Tm3Ni13B2 (P6/mmm)

The starting structure is Materials Project mp-1188278.

VASP relaxed the atoms and the lattice in PBE, with PBE PAW potentials (B, Ni_pv, Tm_3), a 520 eV cutoff, Gaussian smearing of 0.1 eV and 6×6×3 k-points along the computed cell's own vectors. The spins are collinear and spin–orbit coupling is left out, so no moment has an orbital part. An atom's moment is the part within a sphere round it, so the atoms' moments needn't add up to the cell's. In a test, a search of spin orders like the one below ended with antiparallel spins for three in four known antiferromagnets, and with parallel ones for seven in eight ferromagnets.

Computing times, on virtual CPUs of a shared server
Method | k-points | Work | Runs | Total CPU time
PBE (VASP) | 6×6×3 | 1 cell of 18 atoms, relaxed | 4 | 4 h
A total includes any relaxation, mostly from another method's geometry, and further runs for band edges, spin states, other properties or references, whose cells and meshes can differ.

The 4f electrons of Tm are frozen in the core, as in Tm³⁺, so no computed moment includes theirs. By Hund's rules the free ion has 7 μB, from spin and orbit together, and a crystal's field can lower that. The PBE formation energy is against the pure elements, each relaxed by the same method, and has no fitted corrections. In a test on known compounds, such values lay typically 0.05 eV per atom from measured enthalpies, and over 0.18 in one case of ten. It doesn't show whether the crystal is stable against other compounds.

The crystal is hexagonal, P6/mmm (No. 191), with a = 4.898 Å, c = 10.866 Å. These and the sites are of the conventional cell, and the computed one has 18 atoms.

Element | Site | Position | Spin moment in PBE, without the 4f electrons of Tm (μB)
B | 2c | 1/3, 2/3, 0 | 0.00
Ni | 3g | 0, 1/2, 1/2 | 0.35
Ni | 4h | 1/3, 2/3, 0.3192 | 0.17
Ni | 6i | 0, 1/2, 0.1337 | 0.01
Tm | 1a | 0, 0, 0 | −0.01
Tm | 2e | 0, 0, 0.3274 | −0.04

Property | Method and value
Net spin moment of the 18-atom cell, without the 4f electrons of Tm | PBE gives 1.60 μB
Formation energy | PBE gives −0.451 eV/atom
Volume | PBE gives 12.54 Å³ per atom

In PBE the state given has parallel spins, and no gap or one of under 0.1 eV. Its spins started with sizes of 1.5 μB on Ni. The crystal was first relaxed from a start with parallel spins, and two other patterns of signs were then tried at that geometry. The first state is the one given. The nearest other had no atom with a moment of 0.1 μB or more, with a net moment of 0.00 μB for this cell, and lay 3 meV per atom of Ni above it. So small a difference leaves the true order open. The relaxation kept the symmetry of the atoms and their starting spins. Any distortions of under 0.02 Å were then averaged out.